Computed properties of Cs2Mg2BrCl2I3 (Pm)

Cs2Mg2BrCl2I3 was built from Cs2Mg2Br3I3 (Pm; itself made from CsMgBr3 by substitution) by replacing 66.7% of the Br by Cl in an ordered pattern.

PBEsol: plane-wave DFT (VASP), gave the structure
PBE0@PBE: hybrid DFT (GPAW), at the PBEsol geometry
MACE-MPA-0: machine-learned potential, relaxed for itself

Computing times, on virtual CPUs of a shared server
Method | k-points | One run
PBEsol (VASP) | 4×4×4 | not given
r2SCAN (VASP) | 4×4×4 | not given
PBE0@PBE (GPAW) | 2×2×2 | 1.9 min on 2 CPUs
MACE-MPA-0 | n/a | under 1 s on 1 CPU
One run is the wall time to compute the 10-atom cell from scratch, at fixed geometry with those k-points, plus any analysis of its bands, orbitals and charges, which differs between methods.

Spin-orbit coupling is left out of the properties listed below, though the crystal holds I. The formation energy's elemental references include the Br2 molecule and the I2 molecule.

The crystal is monoclinic (Pm). Its primitive cell in extended XYZ format, in Å:
10
Lattice="8.0213 0 -0.0003 0 6.5867 0 -4.012 0 6.6564" pbc="T T T"
Mg 0.052 1.669 0.028
Mg 0.052 4.918 0.028
Br 1.874 3.293 1.127
Cl 3.907 3.293 4.862
Cl 0.183 0 1.814
I -2.014 0 5.255
I 1.99 0 5.462
I 6.026 3.293 1.41
Cs 3.838 0 2.067
Cs 0.128 3.293 4.572

Mg has 1 Br at 2.68, 2 Cl at 2.45 and 3 I at 2.93 to 2.96 Å.

At 0 K, MACE-MPA-0 finds almost no stiffness against one strain.

Property | Method and value
Band gap (eV) | PBEsol gives 3.69, PBE0@PBE gives 5.56
Formation energy (eV/atom) | PBEsol gives −1.705, MACE-MPA-0 gives −1.705
Volume per atom (Å³) | PBEsol gives 35.17, MACE-MPA-0 gives 38.03
Harmonic-mean electron mass (m_e) | PBEsol gives 0.302
Harmonic-mean hole mass (m_e) | PBEsol gives 0.77

In PBEsol the gap is direct; the valence edge is mainly I p.